Crystal record: LiZrIrGe (F-43m)

LiZrIrGe was modelled from LiZrIrSn (F-43m) by replacing Sn by Ge.

Method
Structure relaxed by r2SCAN in the program VASP. Relaxed separately: the hybrid HSE06 (VASP).

Computing times, on virtual CPUs of a shared Intel Xeon server
Method | k-points | One run
r2SCAN (VASP) | 8×8×8 | not given
MS2 (GPAW) | 8×8×8 | 53 s on 2 CPUs
mTASK (VASP) | 8×8×8 | not given
DD-PBE0 (VASP) | 4×4×4 | not given
HSE06 (VASP) | 4×4×4 | not given
RPA@r2SCAN (VASP) | n/a | not given
One run is the wall time to compute the 4-atom cell from scratch, at fixed geometry with those k-points, plus any analysis of its bands, orbitals and charges, which differs between methods. One run of DD-PBE0 (VASP) leaves out the run for its permittivity. Semilocal runs correct the energies, forces and stresses of HSE06 (VASP) for a coarse k-mesh, and a single run's time leaves them out. The RPA's time for a cell covers about twenty starts of its program, on the primitive cell and several k-meshes, which count as one run.

Spin-orbit coupling is left out of the gap, though the crystal holds Ir. A mobility here is the drift mobility that phonons alone allow, with no impurities, defects or alloy disorder; a Hall mobility can be 0.6 to 2 times that. It is from the Boltzmann equation at the r2SCAN geometry, with bands fitted to a separate HSE06 run and spin–orbit coupling added. The phonons and couplings are PBEsol's, as the program for them takes no meta-GGA. The phonons are adjusted to match the speeds of sound and zone-centre vibrations of r2SCAN (VASP), and PBEsol's permittivity is lowered by a rule tuned to measured ones. In tests with r2SCAN the mobility was 0.7 to 1.2 times the highest measured one for the purest crystals (Si, Ge, GaAs and InP). Across 33 crystals this ratio was typically 1.3, as it was with PBEsol, and between 0.8 and 5 in four cases out of five. A change of under about 10% can be numerical. For electrons, two kinds of valley lie so close in energy that HSE06's usual error could change the mobility greatly. The HSE06 k-mesh is coarse, which can put its gap about 0.05 eV off.

Structure
The crystal is cubic (F-43m). Its primitive cell in extended XYZ format, in Å:
4
Lattice="0 3.1247 3.1247 3.1247 0 3.1247 3.1247 3.1247 0" pbc="T T T"
Li 0 0 0
Zr 4.687 4.687 4.687
Ge 1.562 1.562 1.562
Ir 3.125 3.125 3.125

Properties
Property | Method and value
Band gap (eV) | r2SCAN gives 1.86, HSE06 gives 2.32
Formation energy (eV/atom) | r2SCAN gives −0.860, HSE06 gives −0.933
Volume per atom (Å³) | r2SCAN gives 15.25, HSE06 gives 15.13
Electron mobility at 300 K (mean over directions), in cm²/(V s) | r2SCAN gives 11.1

In r2SCAN the gap is indirect; the valence edge is mainly Ir d and Zr d; the conduction edge is mainly Zr d.

Stability
At 0 K, r2SCAN finds no imaginary vibration at the zone centre. The RPA's numerical error is about 5 meV per atom in a crystal with a clear gap and 15 in one without, or at times three times that, so it doesn't resolve smaller differences. In RPA@r2SCAN (VASP), at the r2SCAN geometry, this crystal's formation energy from the elements is −0.784 eV/atom.